Relaxed structures: VF4

In VF4, every V atom was replaced by Cr, Nb or Ta. Each began in the structure of VF4, and the atoms and the lattice relaxed within its symmetry.

VF4 (P21/c), spin-polarized, relaxed in r2SCAN+rVV10 (our DFT code):
{"group": "P2_1/c", "cell": {"a": 5.207, "b": 4.909, "c": 5.315, "beta": 118.02}, "sites": [["F", "4e", 0.1062, 0.6844, 0.855], ["F", "4e", 0.3491, 0.1267, 0.133], ["V", "2a", 0, 0, 0]]}

VF4 (P21/c), spin-polarized, relaxed in rVV10 (our DFT code):
{"group": "P2_1/c", "cell": {"a": 5.291, "b": 5.012, "c": 5.377, "beta": 118.22}, "sites": [["F", "4e", 0.1021, 0.6841, 0.8549], ["F", "4e", 0.3513, 0.1199, 0.137], ["V", "2a", 0, 0, 0]]}

VF4 (P21/c), spin-polarized, relaxed in vdW-DF2 (VASP):
{"group": "P2_1/c", "cell": {"a": 5.334, "b": 5.174, "c": 5.429, "beta": 119.15}, "sites": [["F", "4e", 0.0867, 0.6873, 0.8484], ["F", "4e", 0.3632, 0.0998, 0.1526], ["V", "2a", 0, 0, 0]]}

CrF4 (P21/c), spin-polarized, relaxed in r2SCAN+rVV10 (our DFT code):
{"group": "P2_1/c", "cell": {"a": 5.164, "b": 4.77, "c": 5.226, "beta": 116.82}, "sites": [["Cr", "2a", 0, 0, 0], ["F", "4e", 0.1143, 0.6884, 0.8577], ["F", "4e", 0.3452, 0.139, 0.1254]]}

CrF4 (P21/c), spin-polarized, relaxed in rVV10 (our DFT code):
{"group": "P2_1/c", "cell": {"a": 5.233, "b": 4.861, "c": 5.285, "beta": 117.04}, "sites": [["Cr", "2a", 0, 0, 0], ["F", "4e", 0.1119, 0.6857, 0.8584], ["F", "4e", 0.3481, 0.1338, 0.1277]]}

CrF4 (P21/c), spin-polarized, relaxed in vdW-DF2 (VASP):
{"group": "P2_1/c", "cell": {"a": 5.286, "b": 4.959, "c": 5.356, "beta": 117.4}, "sites": [["Cr", "2a", 0, 0, 0], ["F", "4e", 0.1057, 0.6883, 0.8556], ["F", "4e", 0.3535, 0.1259, 0.1344]]}

TaF4 (Fmmm), relaxed in r2SCAN+rVV10 (our DFT code):
{"group": "Fmmm", "cell": {"a": 5.735, "b": 5.738, "c": 7.754}, "sites": [["F", "8e", 0.25, 0.25, 0], ["F", "8i", 0, 0, 0.2429], ["Ta", "4a", 0, 0, 0]]}

TaF4 (started in Fmmm), relaxed in rVV10 (our DFT code) (doubtful: it relaxed to a cell whose proportions differ from the given one's by over 8%):
{"group": "I4/mmm", "cell": {"a": 4.105, "c": 7.879}, "sites": [["F", "4c", 0, 0.5, 0], ["F", "4e", 0, 0, 0.2427], ["Ta", "2a", 0, 0, 0]]}

TaF4 (Fmmm), relaxed in vdW-DF2 (VASP):
{"group": "Fmmm", "cell": {"a": 5.881, "b": 5.883, "c": 8.074}, "sites": [["F", "8e", 0.25, 0.25, 0], ["F", "8i", 0, 0, 0.2388], ["Ta", "4a", 0, 0, 0]]}

NbF4 (P21/c), held on the lattice of VF4, relaxed in r2SCAN+rVV10 (our DFT code):
{"group": "P2_1/c", "cell": {"a": 5.208, "b": 4.907, "c": 5.316, "beta": 118.0}, "sites": [["F", "4e", 0.1474, 0.6655, 0.8892], ["F", "4e", 0.3573, 0.1733, 0.1153], ["Nb", "2a", 0, 0, 0]]}

NbF4 (P21/c), held on the lattice of VF4, relaxed in rVV10 (our DFT code):
{"group": "P2_1/c", "cell": {"a": 5.291, "b": 5.012, "c": 5.377, "beta": 118.22}, "sites": [["F", "4e", 0.147, 0.6687, 0.8881], ["F", "4e", 0.3567, 0.1719, 0.1182], ["Nb", "2a", 0, 0, 0]]}

NbF4 (P21/c), held on the lattice of VF4, relaxed in vdW-DF2 (VASP):
{"group": "P2_1/c", "cell": {"a": 5.335, "b": 5.174, "c": 5.429, "beta": 119.17}, "sites": [["F", "4e", 0.1393, 0.6726, 0.8857], ["F", "4e", 0.3625, 0.1628, 0.1257], ["Nb", "2a", 0, 0, 0]]}
